Relaxed structures: BiSBr

One point defect at a time was put into BiSBr: S vacancy; Bi vacancy; Li interstitial. The perfect cell has 24 atoms. Its lattice was held, and the atoms relaxed.

BiSBr (P21/m), relaxed in r2SCAN+D3(BJ):
{"group": "P2_1/m", "cell": {"a": 6.087, "b": 4.084, "c": 7.348, "beta": 90.94}, "sites": [["Bi", "2e", 0.0257, 0.75, 0.2201], ["Br", "2e", 0.2762, 0.75, 0.6093], ["S", "2e", 0.2503, 0.25, 0.0604]]}

BiSBr (P21/m), relaxed in r2SCAN+D4:
{"group": "P2_1/m", "cell": {"a": 6.14, "b": 4.09, "c": 7.356, "beta": 90.94}, "sites": [["Bi", "2e", 0.0242, 0.75, 0.2201], ["Br", "2e", 0.2748, 0.75, 0.6088], ["S", "2e", 0.2477, 0.25, 0.0615]]}

A neutral S vacancy in BiSBr (P21/m), 24-atom cell, relaxed in r2SCAN+D3(BJ):
23
Lattice="-5.885 0 -7.4125 6.2885 0 -7.2775 6.0868 -8.1672 0.0675" pbc="T T T"
Bi 0.501 -1.029 -13.043
Br 4.734 -7.193 -11.761
Br 4.734 -3.016 -11.761
Br 1.953 -5.104 -10.185
Br 1.91 -1.109 -10.173
Bi 6.217 -7.143 -8.92
Bi 0.095 -3.155 -8.856
Bi 6.217 -3.066 -8.92
S 4.792 -5.104 -7.771
S -1.273 -1.049 -7.803
S 4.814 -0.993 -7.736
S 1.743 -7.09 -6.88
S 1.743 -3.119 -6.88
S 7.809 -7.135 -6.81
S 7.809 -3.073 -6.81
Bi 0.171 -5.104 -6.034
Bi 6.397 -5.104 -5.688
Bi 0.299 -1.012 -5.698
Br 4.557 -7.199 -4.42
Br 4.557 -3.01 -4.42
Br 1.79 -5.104 -2.786
Br 1.708 -0.933 -2.828
Bi 5.98 -7.054 -1.444

A neutral S vacancy in BiSBr (P21/m), 24-atom cell, relaxed in rVV10:
23
Lattice="-5.799 0 -7.4469 6.2454 0 -7.3501 6.0222 -8.272 0.0484" pbc="T T T"
Bi 0.544 -1.045 -13.131
Br 4.683 -7.24 -11.838
Br 4.683 -3.1 -11.838
Br 2.002 -5.17 -10.309
Br 1.98 -1.109 -10.299
Bi 6.169 -7.238 -9.022
Bi 6.169 -3.102 -9.022
Bi 0.108 -3.199 -8.933
S 4.699 -5.17 -7.887
S -1.302 -1.067 -7.893
S 4.721 -1.001 -7.844
S 1.811 -7.205 -6.913
S 1.811 -3.135 -6.913
S 7.794 -7.224 -6.844
S 7.794 -3.116 -6.844
Bi 0.235 -5.17 -6.034
Bi 6.323 -5.17 -5.729
Bi 0.321 -1.023 -5.733
Br 4.458 -7.288 -4.418
Br 4.458 -3.052 -4.418
Br 1.757 -0.959 -2.901
Br 1.83 -5.17 -2.84
Bi 5.907 -7.141 -1.486

A neutral S vacancy in BiSBr (P21/m), 24-atom cell, relaxed in r2SCAN+D4:
23
Lattice="-5.9371 0 -7.422 6.3421 0 -7.2853 6.1396 -8.1798 0.0684" pbc="T T T"
Bi 0.491 -1.03 -13.058
Br 4.783 -7.204 -11.773
Br 4.783 -3.021 -11.773
Br 1.965 -5.112 -10.2
Br 1.918 -1.107 -10.188
Bi 6.275 -7.153 -8.928
Bi 0.113 -3.157 -8.868
Bi 6.275 -3.071 -8.928
S 4.847 -5.112 -7.784
S -1.269 -1.055 -7.82
S 4.871 -0.99 -7.752
S 1.744 -7.099 -6.88
S 1.744 -3.125 -6.88
S 7.857 -7.148 -6.811
S 7.857 -3.077 -6.811
Bi 0.168 -5.112 -6.045
Bi 6.444 -5.112 -5.694
Bi 0.289 -1.015 -5.704
Br 4.606 -7.21 -4.424
Br 4.606 -3.014 -4.424
Br 1.789 -5.112 -2.788
Br 1.715 -0.938 -2.835
Bi 6.05 -7.068 -1.446

A neutral Bi vacancy in BiSBr (P21/m), 24-atom cell, spin-polarized, relaxed in r2SCAN+D3(BJ):
23
Lattice="-5.885 0 -7.4125 6.2885 0 -7.2775 6.0868 -8.1672 0.0675" pbc="T T T"
Bi 0.281 -0.97 -13.085
Br 4.798 -7.094 -11.763
Br 4.798 -3.114 -11.763
Br 1.828 -5.104 -10.459
Br 1.8 -1.282 -10.256
Bi 6.186 -7.069 -8.997
Bi 6.186 -3.14 -8.997
Bi 0.043 -3.043 -8.999
S 4.667 -5.104 -7.994
S -1.374 -1.033 -7.94
S 4.712 -1.008 -7.872
S 1.637 -7.137 -6.98
S 1.637 -3.072 -6.98
S 7.649 -7.084 -6.752
S 7.649 -3.125 -6.752
S 0.711 -5.104 -6.676
Bi 6.217 -5.104 -5.735
Bi 0.079 -1.071 -5.74
Br 4.349 -7.305 -4.398
Br 4.349 -2.904 -4.398
Br 1.599 -0.76 -2.911
Br 1.834 -5.104 -2.724
Bi 5.928 -7.166 -1.587

A neutral Bi vacancy in BiSBr (P21/m), 24-atom cell, spin-polarized, relaxed in rVV10:
23
Lattice="-5.799 0 -7.4469 6.2454 0 -7.3501 6.0222 -8.272 0.0484" pbc="T T T"
Bi 0.336 -0.992 -13.182
Br 4.753 -7.143 -11.847
Br 4.753 -3.197 -11.847
Br 1.877 -5.17 -10.513
Br 1.863 -1.283 -10.367
Bi 6.155 -7.169 -9.111
Bi 6.155 -3.171 -9.111
Bi 0.032 -3.091 -9.086
S 4.609 -5.17 -8.086
S -1.395 -1.038 -8.022
S 4.627 -1.03 -7.974
S 1.667 -7.187 -7.01
S 1.667 -3.153 -7.01
S 7.655 -7.197 -6.796
S 7.655 -3.143 -6.796
S 0.655 -5.17 -6.699
Bi 6.188 -5.17 -5.791
Bi 0.113 -1.076 -5.784
Br 4.265 -7.375 -4.428
Br 4.265 -2.965 -4.428
Br 1.64 -0.785 -2.969
Br 1.919 -5.17 -2.733
Bi 5.831 -7.249 -1.639

A neutral Bi vacancy in BiSBr (P21/m), 24-atom cell, spin-polarized, relaxed in r2SCAN+D4:
23
Lattice="-5.9371 0 -7.422 6.3421 0 -7.2853 6.1396 -8.1798 0.0684" pbc="T T T"
Bi 0.273 -0.971 -13.099
Br 4.839 -7.116 -11.775
Br 4.839 -3.109 -11.775
Br 1.842 -5.112 -10.477
Br 1.812 -1.275 -10.266
Bi 6.237 -7.078 -9.004
Bi 6.237 -3.147 -9.004
Bi 0.062 -3.042 -9.013
S 4.718 -5.112 -8.001
S -1.37 -1.041 -7.952
S 4.77 -1.004 -7.884
S 1.638 -7.147 -6.981
S 1.638 -3.078 -6.981
S 7.696 -7.095 -6.76
S 7.696 -3.13 -6.76
S 0.709 -5.112 -6.689
Bi 6.269 -5.112 -5.74
Bi 0.07 -1.074 -5.746
Br 4.401 -7.314 -4.401
Br 4.401 -2.911 -4.401
Br 1.609 -0.769 -2.912
Br 1.824 -5.112 -2.736
Bi 6 -7.183 -1.591

A neutral Li interstitial in BiSBr (P21/m), 24-atom cell, relaxed in r2SCAN+D3(BJ):
25
Lattice="-5.885 0 -7.4125 6.2885 0 -7.2775 6.0868 -8.1672 0.0675" pbc="T T T"
S 2.049 -3.063 -13.911
Bi 0.467 -1.051 -13.062
Br 4.738 -7.058 -11.762
Br 4.899 -3.063 -11.354
Br 1.848 -4.997 -10.257
Br 1.848 -1.128 -10.257
Bi -0.29 -3.063 -8.96
Li 3.274 -3.063 -8.956
Bi 6.117 -7.156 -8.929
Bi 6.719 -3.063 -8.907
S 4.945 -4.926 -7.934
S 4.945 -1.199 -7.934
S -1.402 -5.161 -7.722
S -1.402 -0.964 -7.722
S 1.576 -3.063 -7.068
S 1.654 -7.155 -6.879
S 7.741 -7.138 -6.812
Bi 0.345 -5.139 -5.717
Bi 0.345 -0.987 -5.717
Bi 6.353 -5.074 -5.65
Br 4.384 -3.063 -4.566
Br 4.536 -7.234 -4.417
Br 1.895 -5.337 -2.927
Br 1.895 -0.788 -2.927
Bi 5.915 -7.137 -1.584

A neutral Li interstitial in BiSBr (P21/m), 24-atom cell, relaxed in rVV10:
25
Lattice="-5.799 0 -7.4469 6.2454 0 -7.3501 6.0222 -8.272 0.0484" pbc="T T T"
S 2.154 -3.102 -14.016
Bi 0.544 -1.059 -13.142
Br 4.673 -7.174 -11.849
Br 4.838 -3.102 -11.498
Br 1.914 -5.074 -10.326
Br 1.914 -1.13 -10.326
Bi 6.071 -7.247 -9.027
Bi -0.288 -3.102 -9.048
Li 3.266 -3.102 -8.954
Bi 6.681 -3.102 -9
S 4.873 -4.994 -8.005
S 4.873 -1.21 -8.005
S -1.439 -5.243 -7.821
S -1.439 -0.961 -7.821
S 1.61 -3.102 -7.079
S 1.725 -7.24 -6.916
S 7.747 -7.236 -6.867
Bi 0.346 -5.207 -5.754
Bi 0.346 -0.997 -5.754
Bi 6.343 -5.145 -5.695
Br 4.327 -3.102 -4.58
Br 4.449 -7.302 -4.45
Br 1.92 -5.379 -2.996
Br 1.92 -0.825 -2.996
Bi 5.848 -7.229 -1.628

A neutral Li interstitial in BiSBr (P21/m), 24-atom cell, relaxed in r2SCAN+D4:
25
Lattice="-5.9371 0 -7.422 6.3421 0 -7.2853 6.1396 -8.1798 0.0684" pbc="T T T"
Bi 0.466 -1.056 -13.08
Br 4.788 -7.075 -11.768
Br 4.942 -3.067 -11.366
Br 1.859 -5.003 -10.266
Br 1.859 -1.132 -10.266
Bi -0.276 -3.067 -8.97
Bi 6.183 -7.166 -8.939
Li 3.298 -3.067 -8.946
Bi 6.769 -3.067 -8.922
S 5.002 -4.935 -7.945
S 5.002 -1.2 -7.945
S -1.4 -5.172 -7.744
S -1.4 -0.963 -7.744
S 1.576 -3.067 -7.066
S 1.652 -7.166 -6.879
S 7.791 -7.148 -6.81
S 7.983 -3.067 -6.512
Bi 0.332 -5.149 -5.726
Bi 6.403 -5.079 -5.658
Bi 0.332 -0.986 -5.726
Br 4.437 -3.067 -4.563
Br 4.586 -7.239 -4.414
Br 1.898 -5.34 -2.94
Br 1.898 -0.795 -2.94
Bi 5.98 -7.149 -1.585
